Relaxed structures: MoMnIrGe

A uniaxial stress strained MoMnIrGe along [001]. Positive strain is tensile. The atoms and the rest of the lattice relaxed, so that the only stress is the imposed one.

MoMnIrGe (F-43m), spin-polarized, relaxed in LDA (our DFT code):
{"group": "F-43m", "cell": {"a": 5.975}, "sites": [["Ge", "4c", 0.25, 0.25, 0.25], ["Ir", "4b", 0, 0, 0.5], ["Mn", "4d", 0.25, 0.25, 0.75], ["Mo", "4a", 0, 0, 0]]}

MoMnIrGe (F-43m), -2% uniaxial strain along [001], spin-polarized, relaxed in PBEsol (VASP) (doubtful):
{"group": "I-4m2", "cell": {"a": 4.291, "c": 5.903}, "sites": [["Ge", "2c", 0, 0.5, 0.25], ["Ir", "2b", 0, 0, 0.5], ["Mn", "2d", 0, 0.5, 0.75], ["Mo", "2a", 0, 0, 0]]}

MoMnIrGe (F-43m), -2% uniaxial strain along [001], spin-polarized, relaxed in LDA (our DFT code):
{"group": "I-4m2", "cell": {"a": 4.257, "c": 5.856}, "sites": [["Ge", "2d", 0, 0.5, 0.75], ["Ir", "2b", 0, 0, 0.5], ["Mn", "2c", 0, 0.5, 0.25], ["Mo", "2a", 0, 0, 0]]}

MoMnIrGe (F-43m), -2% uniaxial strain along [001], spin-polarized, relaxed in r2SCAN (our DFT code) (doubtful):
{"group": "I-4m2", "cell": {"a": 4.329, "c": 5.958}, "sites": [["Ge", "2c", 0, 0.5, 0.25], ["Ir", "2b", 0, 0, 0.5], ["Mn", "2d", 0, 0.5, 0.75], ["Mo", "2a", 0, 0, 0]]}

MoMnIrGe (F-43m), -1% uniaxial strain along [001], spin-polarized, relaxed in PBEsol (VASP) (doubtful):
{"group": "I-4m2", "cell": {"a": 4.275, "c": 5.963}, "sites": [["Ge", "2c", 0, 0.5, 0.25], ["Ir", "2b", 0, 0, 0.5], ["Mn", "2d", 0, 0.5, 0.75], ["Mo", "2a", 0, 0, 0]]}

MoMnIrGe (F-43m), -1% uniaxial strain along [001], spin-polarized, relaxed in LDA (our DFT code):
{"group": "I-4m2", "cell": {"a": 4.241, "c": 5.915}, "sites": [["Ge", "2c", 0, 0.5, 0.25], ["Ir", "2b", 0, 0, 0.5], ["Mn", "2d", 0, 0.5, 0.75], ["Mo", "2a", 0, 0, 0]]}

MoMnIrGe (F-43m), -1% uniaxial strain along [001], spin-polarized, relaxed in r2SCAN (our DFT code) (doubtful):
{"group": "I-4m2", "cell": {"a": 4.314, "c": 6.019}, "sites": [["Ge", "2c", 0, 0.5, 0.25], ["Ir", "2b", 0, 0, 0.5], ["Mn", "2d", 0, 0.5, 0.75], ["Mo", "2a", 0, 0, 0]]}

MoMnIrGe (F-43m), +1% uniaxial strain along [001], spin-polarized, relaxed in PBEsol (VASP) (doubtful):
{"group": "I-4m2", "cell": {"a": 4.244, "c": 6.084}, "sites": [["Ge", "2c", 0, 0.5, 0.25], ["Ir", "2b", 0, 0, 0.5], ["Mn", "2d", 0, 0.5, 0.75], ["Mo", "2a", 0, 0, 0]]}

MoMnIrGe (F-43m), +1% uniaxial strain along [001], spin-polarized, relaxed in LDA (our DFT code):
{"group": "I-4m2", "cell": {"a": 4.21, "c": 6.035}, "sites": [["Ge", "2c", 0, 0.5, 0.25], ["Ir", "2b", 0, 0, 0.5], ["Mn", "2d", 0, 0.5, 0.75], ["Mo", "2a", 0, 0, 0]]}

MoMnIrGe (F-43m), +1% uniaxial strain along [001], spin-polarized, relaxed in r2SCAN (our DFT code) (doubtful):
{"group": "I-4m2", "cell": {"a": 4.285, "c": 6.141}, "sites": [["Ge", "2c", 0, 0.5, 0.25], ["Ir", "2b", 0, 0, 0.5], ["Mn", "2d", 0, 0.5, 0.75], ["Mo", "2a", 0, 0, 0]]}

MoMnIrGe (F-43m), +2% uniaxial strain along [001], spin-polarized, relaxed in PBEsol (VASP) (doubtful):
{"group": "I-4m2", "cell": {"a": 4.229, "c": 6.144}, "sites": [["Ge", "2c", 0, 0.5, 0.25], ["Ir", "2b", 0, 0, 0.5], ["Mn", "2d", 0, 0.5, 0.75], ["Mo", "2a", 0, 0, 0]]}

MoMnIrGe (F-43m), +2% uniaxial strain along [001], spin-polarized, relaxed in LDA (our DFT code):
{"group": "I-4m2", "cell": {"a": 4.194, "c": 6.095}, "sites": [["Ge", "2c", 0, 0.5, 0.25], ["Ir", "2b", 0, 0, 0.5], ["Mn", "2d", 0, 0.5, 0.75], ["Mo", "2a", 0, 0, 0]]}

MoMnIrGe (F-43m), +2% uniaxial strain along [001], spin-polarized, relaxed in r2SCAN (our DFT code) (doubtful):
{"group": "I-4m2", "cell": {"a": 4.271, "c": 6.201}, "sites": [["Ge", "2c", 0, 0.5, 0.25], ["Ir", "2b", 0, 0, 0.5], ["Mn", "2d", 0, 0.5, 0.75], ["Mo", "2a", 0, 0, 0]]}

MoMnIrGe (F-43m), +2% uniaxial strain along [001], other dimensions held, spin-polarized, relaxed in PBEsol (VASP) (doubtful):
{"group": "I-4m2", "cell": {"a": 4.259, "c": 6.144}, "sites": [["Ge", "2c", 0, 0.5, 0.25], ["Ir", "2b", 0, 0, 0.5], ["Mn", "2d", 0, 0.5, 0.75], ["Mo", "2a", 0, 0, 0]]}

MoMnIrGe (F-43m), +2% uniaxial strain along [001], other dimensions held, spin-polarized, relaxed in LDA (our DFT code):
{"group": "I-4m2", "cell": {"a": 4.225, "c": 6.095}, "sites": [["Ge", "2c", 0, 0.5, 0.25], ["Ir", "2b", 0, 0, 0.5], ["Mn", "2d", 0, 0.5, 0.75], ["Mo", "2a", 0, 0, 0]]}

MoMnIrGe (F-43m), +2% uniaxial strain along [001], other dimensions held, spin-polarized, relaxed in r2SCAN (our DFT code) (doubtful):
{"group": "I-4m2", "cell": {"a": 4.299, "c": 6.201}, "sites": [["Ge", "2c", 0, 0.5, 0.25], ["Ir", "2b", 0, 0, 0.5], ["Mn", "2d", 0, 0.5, 0.75], ["Mo", "2a", 0, 0, 0]]}
